Relaxed structures: RbMgAuS2

In RbMgAuS2, every Mg atom was replaced by Ca, Zn or Hg. Each began in the structure of RbMgAuS2, and the atoms and the lattice relaxed within its symmetry.

RbMgAuS2 (Cmme), relaxed in HSE06 (our DFT code):
{"group": "Cmme", "cell": {"a": 6.424, "b": 13.973, "c": 5.89}, "sites": [["Au", "4d", 0, 0, 0.5], ["Mg", "4a", 0.25, 0, 0], ["Rb", "4g", 0, 0.25, 0.7277], ["S", "8m", 0, 0.107, 0.198]]}

RbMgAuS2 (Cmme), relaxed in r2SCAN+SOC (our DFT code):
{"group": "Cmme", "cell": {"a": 6.367, "b": 13.884, "c": 5.831}, "sites": [["Au", "4d", 0, 0, 0.5], ["Mg", "4a", 0.25, 0, 0], ["Rb", "4g", 0, 0.25, 0.7224], ["S", "8m", 0, 0.1092, 0.1988]]}

RbMgAuS2 (Cmme), relaxed in vdW-DF-C09 (SIESTA):
{"group": "Cmme", "cell": {"a": 6.226, "b": 13.699, "c": 5.742}, "sites": [["Au", "4d", 0, 0, 0.5], ["Mg", "4a", 0.25, 0, 0], ["Rb", "4g", 0, 0.25, 0.7173], ["S", "8m", 0, 0.1163, 0.1986]]}

RbCaAuS2 (Cmme), unstable to distortion according to a learned potential, relaxed in PBEsol (our DFT code):
{"group": "Cmme", "cell": {"a": 7.242, "b": 14.741, "c": 5.389}, "sites": [["Au", "4d", 0, 0, 0.5], ["Ca", "4a", 0.25, 0, 0], ["Rb", "4g", 0, 0.25, 0.7172], ["S", "8m", 0, 0.1162, 0.2137]]}

RbCaAuS2 (Cmme), unstable to distortion according to a learned potential, relaxed in r2SCAN (our DFT code):
{"group": "Cmme", "cell": {"a": 7.318, "b": 14.944, "c": 5.449}, "sites": [["Au", "4d", 0, 0, 0.5], ["Ca", "4a", 0.25, 0, 0], ["Rb", "4g", 0, 0.25, 0.7167], ["S", "8m", 0, 0.1148, 0.2136]]}

RbCaAuS2 (Cmme), unstable to distortion according to a learned potential, relaxed in r2SCAN+SOC (our DFT code):
{"group": "Cmme", "cell": {"a": 7.324, "b": 14.951, "c": 5.433}, "sites": [["Au", "4d", 0, 0, 0.5], ["Ca", "4a", 0.25, 0, 0], ["Rb", "4g", 0, 0.25, 0.7174], ["S", "8m", 0, 0.1148, 0.2145]]}

RbCaAuS2 (Cmme), unstable to distortion according to a learned potential, relaxed in vdW-DF-C09 (SIESTA) (doubtful: it relaxed to a cell whose proportions differ from the given one's by over 8%):
{"group": "Cmme", "cell": {"a": 6.927, "b": 14.472, "c": 5.531}, "sites": [["Au", "4d", 0, 0, 0.5], ["Ca", "4a", 0.25, 0, 0], ["Rb", "4g", 0, 0.25, 0.7179], ["S", "8m", 0, 0.121, 0.216]]}

RbZnAuS2 (Cmme), relaxed in r2SCAN+SOC (our DFT code):
{"group": "Cmme", "cell": {"a": 6.066, "b": 13.095, "c": 6.333}, "sites": [["Au", "4d", 0, 0, 0.5], ["Rb", "4g", 0, 0.25, 0.2551], ["S", "8m", 0, 0.1012, 0.8017], ["Zn", "4a", 0.25, 0, 0]]}

RbZnAuS2 (Cmme), relaxed in vdW-DF-C09 (SIESTA):
{"group": "Cmme", "cell": {"a": 5.951, "b": 12.981, "c": 6.104}, "sites": [["Au", "4d", 0, 0, 0.5], ["Rb", "4g", 0, 0.25, 0.2668], ["S", "8m", 0, 0.1113, 0.8033], ["Zn", "4a", 0.25, 0, 0]]}

RbHgAuS2 (Cmme), unstable to distortion according to a learned potential, relaxed in PBEsol (our DFT code):
{"group": "Cmme", "cell": {"a": 6.727, "b": 13.297, "c": 6.038}, "sites": [["Au", "4d", 0, 0, 0.5], ["Hg", "4a", 0.25, 0, 0], ["Rb", "4g", 0, 0.25, 0.7386], ["S", "8m", 0, 0.1137, 0.2142]]}

RbHgAuS2 (Cmme), unstable to distortion according to a learned potential, relaxed in r2SCAN (our DFT code):
{"group": "Cmme", "cell": {"a": 6.822, "b": 13.579, "c": 6.054}, "sites": [["Au", "4d", 0, 0, 0.5], ["Hg", "4a", 0.25, 0, 0], ["Rb", "4g", 0, 0.25, 0.7358], ["S", "8m", 0, 0.1123, 0.2137]]}

RbHgAuS2 (Cmme), unstable to distortion according to a learned potential, relaxed in r2SCAN+SOC (our DFT code):
{"group": "Cmme", "cell": {"a": 6.807, "b": 13.5, "c": 6.083}, "sites": [["Au", "4d", 0, 0, 0.5], ["Hg", "4a", 0.25, 0, 0], ["Rb", "4g", 0, 0.25, 0.737], ["S", "8m", 0, 0.1116, 0.2136]]}

RbHgAuS2 (Cmme), unstable to distortion according to a learned potential, relaxed in vdW-DF-C09 (SIESTA) (doubtful: it relaxed to a cell whose proportions differ from the given one's by over 8%):
{"group": "Cmme", "cell": {"a": 6.318, "b": 13.592, "c": 5.871}, "sites": [["Au", "4d", 0, 0, 0.5], ["Hg", "4a", 0.25, 0, 0], ["Rb", "4g", 0, 0.25, 0.7349], ["S", "8m", 0, 0.1239, 0.221]]}
